Relaxed structures: Mg16PSe15

A second P atom was put on Se sites at different distances from the first, in P-doped MgSe. All runs used one cell of 32 atoms, in which the atoms and the lattice relaxed.

Mg16PSe15 (Imm2), spin-polarized, relaxed in HSE06:
{"group": "Imm2", "cell": {"a": 10.071, "b": 17.123, "c": 10.194}, "sites": [["Mg", "4c", 0.1646, 0.5, 0.9907], ["Mg", "4c", 0.1728, 0, 0.0031], ["Mg", "4d", 0, 0.1242, 0.3318], ["Mg", "4d", 0, 0.1242, 0.6762], ["Mg", "4d", 0, 0.3728, 0.6668], ["Mg", "4d", 0, 0.3754, 0.3239], ["Mg", "8e", 0.1715, 0.2505, 0.0014], ["P", "2b", 0, 0.5, 0.1929], ["Se", "2a", 0, 0, 0.1924], ["Se", "2a", 0, 0, 0.8146], ["Se", "2b", 0, 0.5, 0.7989], ["Se", "4d", 0, 0.2479, 0.1911], ["Se", "4d", 0, 0.2507, 0.8111], ["Se", "8e", 0.1903, 0.3743, 0.4972], ["Se", "8e", 0.1913, 0.1234, 0.5043]]}

Mg16PSe15 (Imm2), spin-polarized, relaxed in PBEsol:
{"group": "Imm2", "cell": {"a": 10.01, "b": 17.16, "c": 10.128}, "sites": [["Mg", "4c", 0.1636, 0.5, 0.9915], ["Mg", "4c", 0.1734, 0, 0.0035], ["Mg", "4d", 0, 0.1239, 0.3327], ["Mg", "4d", 0, 0.1243, 0.6779], ["Mg", "4d", 0, 0.3729, 0.6658], ["Mg", "4d", 0, 0.3759, 0.3214], ["Mg", "8e", 0.1718, 0.2505, 0.0016], ["P", "2b", 0, 0.5, 0.1919], ["Se", "2a", 0, 0, 0.1938], ["Se", "2a", 0, 0, 0.8147], ["Se", "2b", 0, 0.5, 0.7966], ["Se", "4d", 0, 0.2473, 0.1924], ["Se", "4d", 0, 0.2512, 0.8103], ["Se", "8e", 0.1912, 0.3742, 0.4956], ["Se", "8e", 0.1923, 0.1233, 0.5058]]}

Mg16PSe15 (Imm2), spin-polarized, relaxed in r2SCAN:
{"group": "Imm2", "cell": {"a": 10.044, "b": 17.138, "c": 10.162}, "sites": [["Mg", "4c", 0.1641, 0.5, 0.0089], ["Mg", "4c", 0.1726, 0, 0.9969], ["Mg", "4d", 0, 0.1241, 0.6678], ["Mg", "4d", 0, 0.1243, 0.3238], ["Mg", "4d", 0, 0.373, 0.3336], ["Mg", "4d", 0, 0.3755, 0.6763], ["Mg", "8e", 0.1713, 0.2505, 0.9985], ["P", "2b", 0, 0.5, 0.8069], ["Se", "2a", 0, 0, 0.1861], ["Se", "2a", 0, 0, 0.8067], ["Se", "2b", 0, 0.5, 0.2021], ["Se", "4d", 0, 0.2477, 0.8079], ["Se", "4d", 0, 0.2508, 0.1898], ["Se", "8e", 0.1912, 0.3743, 0.5031], ["Se", "8e", 0.1922, 0.1234, 0.4954]]}

Mg8PSe7 (Immm), close pair, relaxed in HSE06:
{"group": "Immm", "cell": {"a": 9.499, "b": 10.411, "c": 17.38}, "sites": [["Mg", "4g", 0, 0.1744, 0], ["Mg", "4h", 0, 0.2118, 0.5], ["Mg", "8l", 0, 0.1773, 0.2429], ["Mg", "8m", 0.172, 0.5, 0.3724], ["Mg", "8m", 0.1989, 0.5, 0.1171], ["P", "4f", 0.127, 0, 0.5], ["Se", "4e", 0.1962, 0, 0], ["Se", "8l", 0, 0.3111, 0.3682], ["Se", "8l", 0, 0.3186, 0.1193], ["Se", "8m", 0.19, 0, 0.2499]]}

Mg8PSe7 (started in Immm), close pair, relaxed in PBEsol:
{"group": "Imm2", "cell": {"a": 10.317, "b": 17.5, "c": 9.391}, "sites": [["Mg", "4c", 0.1746, 0, 0], ["Mg", "4c", 0.2147, 0.5, 0.9999], ["Mg", "4d", 0, 0.1279, 0.6725], ["Mg", "4d", 0, 0.1279, 0.3276], ["Mg", "4d", 0, 0.3838, 0.7006], ["Mg", "4d", 0, 0.3838, 0.2993], ["Mg", "8e", 0.1779, 0.2421, 0], ["P", "2b", 0, 0.5, 0.1272], ["P", "2b", 0, 0.5, 0.8727], ["Se", "2a", 0, 0, 0.1992], ["Se", "2a", 0, 0, 0.8009], ["Se", "4d", 0, 0.2504, 0.1924], ["Se", "4d", 0, 0.2504, 0.8076], ["Se", "8e", 0.1822, 0.3811, 0.5], ["Se", "8e", 0.1914, 0.1323, 0.5001]]}

Mg8PSe7 (Immm), close pair, relaxed in r2SCAN:
{"group": "Immm", "cell": {"a": 9.472, "b": 10.388, "c": 17.401}, "sites": [["Mg", "4g", 0, 0.1739, 0], ["Mg", "4h", 0, 0.212, 0.5], ["Mg", "8l", 0, 0.1771, 0.2431], ["Mg", "8m", 0.1719, 0.5, 0.3723], ["Mg", "8m", 0.1983, 0.5, 0.1171], ["P", "4f", 0.1279, 0, 0.5], ["Se", "4e", 0.1973, 0, 0], ["Se", "8l", 0, 0.3105, 0.3681], ["Se", "8l", 0, 0.3175, 0.1193], ["Se", "8m", 0.1911, 0, 0.25]]}

Mg8PSe7 (Imma), middle pair, spin-polarized, relaxed in HSE06:
{"group": "Imma", "cell": {"a": 9.981, "b": 17.167, "c": 10.225}, "sites": [["Mg", "8f", 0.1708, 0, 0], ["Mg", "8h", 0, 0.1237, 0.3373], ["Mg", "8h", 0, 0.1262, 0.6803], ["Mg", "8i", 0.1651, 0.25, 0.0122], ["P", "4e", 0, 0.25, 0.811], ["Se", "4e", 0, 0.25, 0.2046], ["Se", "8h", 0, 0.0028, 0.1913], ["Se", "16j", 0.193, 0.126, 0.5072]]}

Mg8PSe7 (Imma), middle pair, spin-polarized, relaxed in PBEsol:
{"group": "Imma", "cell": {"a": 9.904, "b": 17.221, "c": 10.142}, "sites": [["Mg", "8f", 0.1713, 0, 0], ["Mg", "8h", 0, 0.124, 0.34], ["Mg", "8h", 0, 0.1266, 0.6849], ["Mg", "8i", 0.1647, 0.25, 0.0126], ["P", "4e", 0, 0.25, 0.8134], ["Se", "4e", 0, 0.25, 0.2083], ["Se", "8h", 0, 0.004, 0.1927], ["Se", "16j", 0.1943, 0.1261, 0.5107]]}

Mg8PSe7 (Imma), middle pair, spin-polarized, relaxed in r2SCAN:
{"group": "Imma", "cell": {"a": 9.956, "b": 17.185, "c": 10.19}, "sites": [["Mg", "8f", 0.1706, 0, 0], ["Mg", "8h", 0, 0.1239, 0.6622], ["Mg", "8h", 0, 0.1262, 0.3194], ["Mg", "8i", 0.1648, 0.25, 0.9883], ["P", "4e", 0, 0.25, 0.1892], ["Se", "4e", 0, 0.25, 0.7945], ["Se", "8h", 0, 0.0031, 0.8078], ["Se", "16j", 0.1938, 0.1259, 0.4923]]}

Mg8PSe7 (Cm), far pair, spin-polarized, relaxed in HSE06:
{"group": "Cm", "cell": {"a": 19.979, "b": 9.984, "c": 10.225, "beta": 120.73}, "sites": [["Mg", "2a", 0.1222, 0.5, 0.293], ["Mg", "2a", 0.125, 0, 0.4526], ["Mg", "2a", 0.125, 0, 0.7973], ["Mg", "2a", 0.1278, 0.5, 0.957], ["Mg", "2a", 0.372, 0, 0.7095], ["Mg", "2a", 0.3745, 0, 0.055], ["Mg", "2a", 0.3755, 0.5, 0.1951], ["Mg", "2a", 0.378, 0.5, 0.5405], ["Mg", "4b", 0.0005, 0.3361, 0.5116], ["Mg", "4b", 0.2495, 0.3361, 0.7385], ["Mg", "4b", 0.2506, 0.1722, 0.2524], ["Mg", "4b", 0.4994, 0.3278, 0.9975], ["P", "2a", 0.0003, 0.5, 0.308], ["P", "2a", 0.2497, 0.5, 0.9421], ["Se", "2a", 0.0022, 0, 0.1896], ["Se", "2a", 0.2478, 0, 0.0604], ["Se", "2a", 0.2508, 0, 0.4435], ["Se", "2a", 0.252, 0.5, 0.5481], ["Se", "2a", 0.498, 0, 0.7019], ["Se", "2a", 0.4992, 0.5, 0.8065], ["Se", "4b", 0.125, 0.1936, 0.625], ["Se", "4b", 0.125, 0.3082, 0.125], ["Se", "4b", 0.3726, 0.193, 0.88], ["Se", "4b", 0.3774, 0.307, 0.3701]]}

Mg8PSe7 (Cm), far pair, spin-polarized, relaxed in PBEsol:
{"group": "Cm", "cell": {"a": 19.973, "b": 9.911, "c": 10.14, "beta": 120.38}, "sites": [["Mg", "2a", 0.1215, 0.5, 0.2939], ["Mg", "2a", 0.1248, 0, 0.7977], ["Mg", "2a", 0.1252, 0, 0.4525], ["Mg", "2a", 0.1285, 0.5, 0.9559], ["Mg", "2a", 0.3717, 0, 0.7121], ["Mg", "2a", 0.3749, 0.5, 0.1896], ["Mg", "2a", 0.3751, 0, 0.0604], ["Mg", "2a", 0.3783, 0.5, 0.538], ["Mg", "4b", 0.0005, 0.3368, 0.5116], ["Mg", "4b", 0.2495, 0.3368, 0.7383], ["Mg", "4b", 0.2506, 0.1731, 0.2532], ["Mg", "4b", 0.4994, 0.3269, 0.9969], ["P", "2a", 0.0006, 0.5, 0.31], ["P", "2a", 0.2494, 0.5, 0.9399], ["Se", "2a", 0.003, 0, 0.1905], ["Se", "2a", 0.2471, 0, 0.0596], ["Se", "2a", 0.2515, 0, 0.4461], ["Se", "2a", 0.2525, 0.5, 0.545], ["Se", "2a", 0.4975, 0, 0.7049], ["Se", "2a", 0.4985, 0.5, 0.804], ["Se", "4b", 0.125, 0.3074, 0.1249], ["Se", "4b", 0.125, 0.1949, 0.6251], ["Se", "4b", 0.3724, 0.1943, 0.8834], ["Se", "4b", 0.3776, 0.3057, 0.3666]]}

Mg8PSe7 (Cm), far pair, spin-polarized, relaxed in r2SCAN:
{"group": "Cm", "cell": {"a": 19.975, "b": 9.959, "c": 10.189, "beta": 120.61}, "sites": [["Mg", "2a", 0.1223, 0.5, 0.2932], ["Mg", "2a", 0.1249, 0, 0.797], ["Mg", "2a", 0.1251, 0, 0.4529], ["Mg", "2a", 0.1277, 0.5, 0.9568], ["Mg", "2a", 0.3721, 0, 0.7102], ["Mg", "2a", 0.3747, 0, 0.0555], ["Mg", "2a", 0.3753, 0.5, 0.1945], ["Mg", "2a", 0.378, 0.5, 0.5399], ["Mg", "4b", 0.0005, 0.3366, 0.511], ["Mg", "4b", 0.2495, 0.3364, 0.7388], ["Mg", "4b", 0.2506, 0.1721, 0.2524], ["Mg", "4b", 0.4994, 0.3279, 0.9976], ["P", "2a", 0.0004, 0.5, 0.3079], ["P", "2a", 0.2496, 0.5, 0.9421], ["Se", "2a", 0.0024, 0, 0.1906], ["Se", "2a", 0.2476, 0, 0.0594], ["Se", "2a", 0.251, 0, 0.4446], ["Se", "2a", 0.2521, 0.5, 0.5473], ["Se", "2a", 0.4979, 0, 0.7026], ["Se", "2a", 0.4991, 0.5, 0.8055], ["Se", "4b", 0.125, 0.1945, 0.625], ["Se", "4b", 0.125, 0.3073, 0.1251], ["Se", "4b", 0.3725, 0.1939, 0.8805], ["Se", "4b", 0.3774, 0.3061, 0.3695]]}
